Relaxed structures: TaWCo3Cu

In TaWCo3Cu, every Co atom was replaced by Ni, Mo, Rh or Ir. Each began in the structure of TaWCo3Cu, and the atoms and the lattice relaxed within its symmetry.

TaWRh3Cu (R3m), held on the lattice of TaWCo3Cu, relaxed in LDA (VASP):
{"group": "R3m", "cell": {"a": 4.687, "c": 11.234}, "sites": [["Cu", "3a", 0, 0, 0.3744], ["Rh", "9b", 0.0005, 0.5002, 0.8745], ["Ta", "3a", 0, 0, 0.7501], ["W", "3a", 0, 0, 0.0018]]}
